Computed properties of TiNiSi4 (P4/mmm)

This crystal was built from CoNiSi4 (P4/mmm; itself made from NiSi2 by substitution) by replacing Co by Ti.

How was it computed?
Structure relaxed by PBEsol in the program VASP. Relaxed separately: the machine-learned potential MACE-MPA-0.

Computing times, on virtual CPUs of a shared server
Method | k-points | One run
PBEsol (VASP) | 11×11×8 | not given
r2SCAN (GPAW) | 11×11×8 | 25 min on 2 CPUs
MACE-MPA-0 | n/a | under 1 s on 1 CPU
One run is the wall time to compute the 6-atom cell from scratch, at fixed geometry with those k-points, plus any analysis of its bands, orbitals and charges, which differs between methods.

The cell's proportions changed by 38% as it relaxed. The properties listed below are for a state with no moment on Ni. The plasma energy is the unscreened one, from the bands' slopes on the Fermi surface, which was sampled on a fine grid of its own, and not on the k-mesh. It is not the plasmon's energy, which is shifted by transitions between bands. Among metals that have been measured, Drude fits to optical data mostly come within 10% of such values for simple and noble metals. They are up to about 40% lower for transition metals and their compounds, and lower still for strongly correlated ones. The mean over directions is a root mean square. The product ρλ of resistivity and mean free path follows from the Fermi surface alone, which was sampled on a fine grid of its own, and not on the k-mesh. It assumes one mean free path λ for all electrons, and gives neither ρ nor λ by itself. The smaller it is, the less resistivity a thin film's or wire's surfaces add. As a guide to real films it is rough: among metals that have been measured, fits to resistivity against thickness match it for some, and are larger for most, at times tenfold. The mean over directions is a harmonic one.

What does the calculation predict?
Property | Method and value
Formation energy (eV/atom) | PBEsol gives −0.450, MACE-MPA-0 gives −0.307
Volume per atom (Å³) | PBEsol gives 14.43, MACE-MPA-0 gives 14.87
Drude plasma energy (mean over directions), in eV | PBEsol gives 4.09
Resistivity times mean free path, ρλ (mean over directions), in 10⁻¹⁶ Ω m² | PBEsol gives 15.6

It has no band gap in PBEsol.

What is known of its stability?
At 0 K, PBEsol finds no imaginary vibration at the zone centre.

Where are the atoms?
Tetragonal, P4/mmm (No. 123), with a = 3.545 Å, c = 6.891 Å
Si 4i (0, 1/2, 0.222)
Ti 1d (1/2, 1/2, 1/2)
Ni 1a (0, 0, 0)